Tetragonal AgAsN2 from first principles

This crystal was modelled from CuPN2 (I-42d) by replacing Cu by Ag, then replacing P by As.

Method
Structure relaxed by r2SCAN in our DFT code. Also run on that structure: RPA@r2SCAN (VASP). Relaxed separately: the hybrid HSE06 (our DFT code) and PBEsol (our DFT code).

Computing times, on virtual CPUs of a shared AMD EPYC server
Method | k-points | One run
r2SCAN (our DFT code) | 7×7×7 | 52 s on 1 CPU
PBEsol (our DFT code) | 7×7×7 | 32 s on 1 CPU
RS-DDH (VASP) | 4×4×4 | not given
HSE06 (our DFT code) | 3×3×3 | 41 s on 1 CPU
RPA@r2SCAN (VASP) | n/a | not given
One run is the wall time to compute the 8-atom cell from scratch, at fixed geometry with those k-points, plus any analysis of its bands, orbitals and charges, which differs between methods. One run of RS-DDH (VASP) leaves out the run for its permittivity. Semilocal runs correct the energies, forces and stresses of HSE06 (our DFT code) for a coarse k-mesh, and a single run's time leaves them out. The RPA's time for a cell covers about twenty starts of its program, on the primitive cell and several k-meshes, which count as one run.

The RPA's numerical error is about 5 meV per atom in a crystal with a clear gap and 15 in one without, or at times three times that, so it doesn't resolve smaller differences. The HSE06 k-mesh is coarse, which can put its gap about 0.05 eV off.

Structure
{"space_group": "I-42d (No. 122)", "abc_angstrom": [5.073, 5.073, 7.959], "angles": [90, 90, 90], "sites": [["N", "8d", 0.25, 0.1573, 0.375], ["As", "4b", 0, 0, 0.5], ["Ag", "4a", 0, 0, 0]]}

Ag has 4 N at 2.37 Å; As has 4 N at 1.80 Å.

Stability
At 0 K, r2SCAN finds no imaginary vibration at the zone centre. In r2SCAN it is unstable against its elements.

Properties
Property | r2SCAN | HSE06 | PBEsol | RPA@r2SCAN
Band gap (eV) | 0.84 | 1.95 | 0.26 | n/a
Formation energy (eV/atom) | 0.504 | 0.566 | 0.522 | 0.505
Volume per atom (Å³) | 12.80 | 12.75 | 12.65 | n/a
Bulk modulus (GPa) | n/a | 147 | 147 | n/a
Harmonic-mean electron mass (m_e) | 0.195 | 0.230 | n/a | n/a
Shear modulus (GPa) | n/a | 57 | 45 | n/a
Debye temperature from elasticity (K) | n/a | 412 | 367 | n/a

In r2SCAN the gap is indirect; the valence edge is mainly N p and Ag d; the conduction edge is mainly Ag s and N s. In VASP, PBEsol gives a band gap of 0.18 eV (while in our DFT code it gives 0.26 eV). The cohesive energies that follow leave out zero-point motion and spin-orbit coupling. Auxiliary-field quantum Monte Carlo (AFQMC, in our DFT code with VASP) gives a cohesive energy of 3.43 ± 0.08 eV/atom at the r2SCAN geometry, while PBEsol gives 3.79, r2SCAN gives 3.31, Hartree-Fock gives 0.96 and the RPA on Hartree-Fock's orbitals gives 2.83.